Relaxed structures: NbRhAl2

The outermost plane of Al on both faces of a (110) film of NbRhAl2 was replaced by Co, Cu or Ru. The film has 16 atoms in its cell. They relaxed, at the in-plane lattice that an earlier step gave it.

A (110) film of NbRhAl2, about 8 Å thick (on the ordered crystal's own axes), relaxed in PBEsol:
16
Lattice="6.8732 0 0 0 4.1422 0 0 0 19.2137" pbc="T T F"
Al 1.979 0 6.442
Al 4.894 0 6.442
Rh 3.437 2.071 6.51
Nb 0 2.071 6.683
Nb 0 0 8.55
Rh 3.437 0 8.582
Al 1.986 2.071 8.557
Al 4.887 2.071 8.557
Rh 3.437 2.071 10.632
Al 1.986 0 10.657
Al 4.887 0 10.657
Nb 0 2.071 10.663
Nb 0 0 12.531
Rh 3.437 0 12.704
Al 1.979 2.071 12.771
Al 4.894 2.071 12.771

A (110) film of NbRhAl2, about 8 Å thick (on the ordered crystal's own axes), relaxed in r2SCAN:
16
Lattice="6.8732 0 0 0 4.1422 0 0 0 19.2137" pbc="T T F"
Al 1.989 0 6.426
Al 4.884 0 6.426
Rh 3.437 2.071 6.483
Nb 0 2.071 6.646
Nb 0 0 8.536
Al 1.993 2.071 8.543
Al 4.88 2.071 8.543
Rh 3.437 0 8.576
Rh 3.437 2.071 10.638
Al 1.993 0 10.671
Al 4.88 0 10.671
Nb 0 2.071 10.678
Nb 0 0 12.567
Rh 3.437 0 12.731
Al 1.989 2.071 12.788
Al 4.884 2.071 12.788

A (110) film of NbRhAl2, about 8 Å thick (on the ordered crystal's own axes), with Co for the outermost Al, spin-polarized, relaxed in PBEsol:
16
Lattice="6.8732 0 0 0 4.1422 0 0 0 19.3287" pbc="T T F"
Nb 0 2.071 6.592
Rh 3.437 2.071 6.646
Co 1.503 0 6.856
Co 5.37 0 6.856
Rh 3.437 0 8.6
Al 1.989 2.071 8.562
Al 4.884 2.071 8.562
Nb 0 0 8.705
Nb 0 2.071 10.623
Rh 3.437 2.071 10.728
Al 1.989 0 10.767
Al 4.884 0 10.767
Co 1.503 2.071 12.473
Co 5.37 2.071 12.473
Nb 0 0 12.736
Rh 3.437 0 12.682

A (110) film of NbRhAl2, about 8 Å thick (on the ordered crystal's own axes), with Co for the outermost Al, spin-polarized, relaxed in r2SCAN (doubtful):
16
Lattice="6.8732 0 0 0 4.1422 0 0 0 19.3287" pbc="T T F"
Rh 3.437 2.071 6.619
Co 1.774 0 6.683
Co 5.099 0 6.683
Nb 0 2.071 6.68
Rh 3.437 0 8.63
Al 1.998 2.071 8.592
Al 4.875 2.071 8.592
Nb 0 0 8.667
Al 1.998 0 10.736
Al 4.875 0 10.736
Nb 0 2.071 10.662
Rh 3.437 2.071 10.698
Nb 0 0 12.648
Co 1.774 2.071 12.646
Co 5.099 2.071 12.646
Rh 3.437 0 12.71

A (110) film of NbRhAl2, about 8 Å thick (on the ordered crystal's own axes), with Cu for the outermost Al, relaxed in PBEsol:
16
Lattice="6.8732 0 0 0 4.1422 0 0 0 19.3287" pbc="T T F"
Cu 1.83 0 6.659
Cu 5.043 0 6.659
Rh 3.437 2.071 6.663
Nb 0 2.071 6.768
Nb 0 0 8.63
Al 1.996 2.071 8.606
Al 4.877 2.071 8.606
Rh 3.437 0 8.665
Al 1.996 0 10.723
Al 4.877 0 10.723
Nb 0 2.071 10.698
Rh 3.437 2.071 10.663
Nb 0 0 12.561
Rh 3.437 0 12.666
Cu 1.83 2.071 12.669
Cu 5.043 2.071 12.669

A (110) film of NbRhAl2, about 8 Å thick (on the ordered crystal's own axes), with Cu for the outermost Al, relaxed in r2SCAN:
16
Lattice="6.8732 0 0 0 4.1422 0 0 0 19.3287" pbc="T T F"
Cu 1.838 0 6.636
Cu 5.035 0 6.636
Rh 3.437 2.071 6.64
Nb 0 2.071 6.734
Nb 0 0 8.619
Al 2.003 2.071 8.597
Al 4.87 2.071 8.597
Rh 3.437 0 8.664
Al 2.003 0 10.732
Al 4.87 0 10.732
Nb 0 2.071 10.71
Rh 3.437 2.071 10.665
Nb 0 0 12.595
Rh 3.437 0 12.689
Cu 1.838 2.071 12.693
Cu 5.035 2.071 12.693

A (110) film of NbRhAl2, about 8 Å thick (on the ordered crystal's own axes), with Ru for the outermost Al, relaxed in PBEsol:
16
Lattice="6.8732 0 0 0 4.1422 0 0 0 19.3287" pbc="T T F"
Nb 0 2.071 6.5
Rh 3.437 2.071 6.602
Ru 1.498 0 6.664
Ru 5.375 0 6.664
Rh 3.437 0 8.614
Al 1.994 2.071 8.553
Al 4.879 2.071 8.553
Nb 0 0 8.707
Nb 0 2.071 10.621
Rh 3.437 2.071 10.715
Al 1.994 0 10.776
Al 4.879 0 10.776
Rh 3.437 0 12.727
Ru 1.498 2.071 12.664
Ru 5.375 2.071 12.664
Nb 0 0 12.829

A (110) film of NbRhAl2, about 8 Å thick (on the ordered crystal's own axes), with Ru for the outermost Al, relaxed in r2SCAN:
16
Lattice="6.8732 0 0 0 4.1422 0 0 0 19.3287" pbc="T T F"
Nb 0 2.071 6.462
Ru 1.497 0 6.637
Ru 5.376 0 6.637
Rh 3.437 2.071 6.577
Al 2.003 2.071 8.543
Al 4.87 2.071 8.543
Rh 3.437 0 8.618
Nb 0 0 8.698
Nb 0 2.071 10.63
Rh 3.437 2.071 10.711
Al 2.003 0 10.786
Al 4.87 0 10.786
Ru 1.497 2.071 12.692
Ru 5.376 2.071 12.692
Rh 3.437 0 12.752
Nb 0 0 12.867
